Relaxed structures: Cd5ZnS5Se

In Cd5ZnS5Se, one S atom in 10 (site 2 of 3) was replaced by Cl, As or Sb. All runs used one cell of 24 atoms, in which the atoms and the lattice relaxed.

Cd5ZnS5Se (P2), relaxed in PBEsol (GPAW):
{"group": "P2", "cell": {"a": 5.781, "b": 5.782, "c": 9.131, "beta": 108.42}, "sites": [["Cd", "1c", 0.5, 0.0032, 0], ["Cd", "2e", 0.1536, 0.9923, 0.32], ["Cd", "2e", 0.3321, 0.5077, 0.6758], ["S", "1b", 0, 0.7536, 0.5], ["S", "2e", 0.1602, 0.2646, 0.8462], ["S", "2e", 0.3133, 0.7354, 0.1515], ["Se", "1d", 0.5, 0.2458, 0.5], ["Zn", "1a", 0, 0.4974, 0]]}

Cl substituting for S (site 2 of 3) in Cd5ZnS5Se (P2), 1 in 10, relaxed in PBEsol (GPAW):
24
Lattice="-5.8102 5.8107 0.002 -5.8102 -5.8107 0.002 2.9021 0 8.7858" pbc="T T T"
Zn -5.81 -2.896 0.002
Cd -2.921 -0.004 0.008
Zn -5.81 2.901 0.002
S -7.169 1.516 1.333
S -1.388 1.555 1.327
S -4.407 4.257 1.32
S -4.455 -1.531 1.351
Cd -2.832 -2.836 2.733
Cd -0.057 -0.058 2.688
Cd -5.758 0.053 2.831
Cd -2.961 2.844 2.847
Cl -4.359 -4.372 4.395
Se -7.283 -1.424 4.37
Se -1.435 -1.424 4.42
S -4.359 1.433 4.395
Cd -5.757 2.844 5.943
Cd -2.961 0.053 5.959
Cd -5.887 -2.836 6.057
Cd -8.661 -0.058 6.102
S -4.263 -1.531 7.439
S -1.549 1.516 7.457
S -7.331 1.555 7.463
S -4.311 4.257 7.47
Cd -5.797 -0.004 8.781

As substituting for S (site 2 of 3) in Cd5ZnS5Se (P2), 1 in 10, spin-polarized, relaxed in PBEsol (GPAW):
24
Lattice="-5.7285 5.7309 -0.0005 -5.7285 -5.7309 -0.0005 2.8651 0 8.8917" pbc="T T T"
Zn -5.729 -2.832 -0.001
Cd -8.573 -0.008 0.034
Zn -5.729 2.848 -0.001
S -1.392 1.53 1.311
S -4.362 4.182 1.338
S -4.379 -1.484 1.355
S -7.057 1.509 1.366
Cd -2.902 -2.905 2.822
Cd 0.038 0.047 2.754
Cd -5.695 0.031 2.879
Cd -2.896 2.824 2.888
As -4.296 -4.337 4.445
Se -1.416 -1.409 4.412
S -4.296 1.417 4.445
Se -7.176 -1.409 4.479
Cd -2.897 0.031 6.011
Cd -5.696 2.824 6.002
Cd -5.69 -2.905 6.068
Cd -8.63 0.047 6.137
S -4.213 -1.484 7.536
S -1.535 1.509 7.525
S -7.2 1.53 7.579
S -4.23 4.182 7.552
Cd -0.019 -0.008 8.856

Sb substituting for S (site 2 of 3) in Cd5ZnS5Se (P2), 1 in 10, spin-polarized, relaxed in PBEsol (GPAW):
24
Lattice="-5.7541 5.7565 -0.0029 -5.7541 -5.7565 -0.0029 2.8817 0 8.9577" pbc="T T T"
Zn -5.754 -2.838 -0.003
Zn -5.754 2.828 -0.003
Cd -8.593 0.006 0.066
S -4.409 -1.46 1.342
S -1.427 1.547 1.285
S -4.367 4.169 1.313
S -7.059 1.506 1.387
Cd -0.023 -0.013 2.666
Cd -2.863 -2.844 2.763
Cd -5.712 0.025 2.92
Cd -2.909 2.835 2.91
Se -1.411 -1.414 4.443
Sb -4.313 -4.374 4.476
Se -7.216 -1.414 4.509
S -4.313 1.428 4.476
Cd -2.914 0.025 6.031
Cd -5.717 2.835 6.041
Cd -5.763 -2.844 6.189
Cd -8.604 -0.013 6.286
S -4.218 -1.46 7.61
S -1.567 1.506 7.565
S -4.259 4.169 7.639
S -7.199 1.547 7.667
Cd -0.033 0.006 8.886
